Crystal record: PbMgS2 (I4/mcm)

This crystal was built from PbCdTe2 (I4/mcm; itself made from InTe by substitution) by replacing Cd by Zn, then replacing Zn by Mg, then replacing Te by S.

Method
We optimised the atoms and lattice with plane-wave PBE in VASP, keeping the symmetry. We then ran G0W0@PBE (VASP) on the result. For comparison we relaxed it with the machine-learned potential PET-OMat-S.

Computing times, on virtual CPUs of a shared Intel Xeon (Granite Rapids) server
Method | k-points | One run
PBE (VASP) | 5×5×5 | not given
r2SCAN (our DFT code) | 5×5×5 | 24 s on 1 CPU
PBEsol0 (our DFT code) | 3×3×3 | 2.6 min on 1 CPU
G0W0@PBE (VASP) | 2×2×2 | not given
PET-OMat-S | n/a | 1.2 s on 1 CPU
One run is the wall time to compute the 8-atom cell from scratch, at fixed geometry with those k-points, plus any analysis of its bands, orbitals and charges, which differs between methods.

A machine-learned potential finds that this structure, once disturbed, distorts and gains at least 74 meV per atom. The G0W0@PBE gap is rough, as its k-mesh is coarse. Spin-orbit coupling is left out of the properties listed below, though the crystal holds Pb. The formation energy's elemental references include the S8 molecule.

Structure
data_PbMgS2
_symmetry_space_group_name_H-M 'I4/mcm'
_symmetry_Int_Tables_number 140
_cell_length_a 7.282
_cell_length_b 7.282
_cell_length_c 6.706
_cell_angle_alpha 90
_cell_angle_beta 90
_cell_angle_gamma 90
loop_
_atom_site_label
_atom_site_fract_x
_atom_site_fract_y
_atom_site_fract_z
Mg1 0 0.5 0.25
S1 0.3203 0.1797 0
Pb1 0 0 0.25

Properties
Band gap (eV): PBE gives 0.16, G0W0@PBE gives 0.45
Formation energy (eV/atom): PBE gives −0.817, PET-OMat-S gives −0.827
Volume per atom (Å³): PBE gives 22.23, PET-OMat-S gives 22.19
Highest TO phonon at Γ (cm⁻¹): PBE gives 341, PET-OMat-S gives 339

The PBE gap is so narrow that the bands may be crossed or inverted. The hybrid PBEsol0 in our DFT code disagrees on the band gap, giving 0.85 eV.

Stability
At 0 K, PBE finds it unstable, with imaginary vibration at the zone centre (down to 55i cm⁻¹).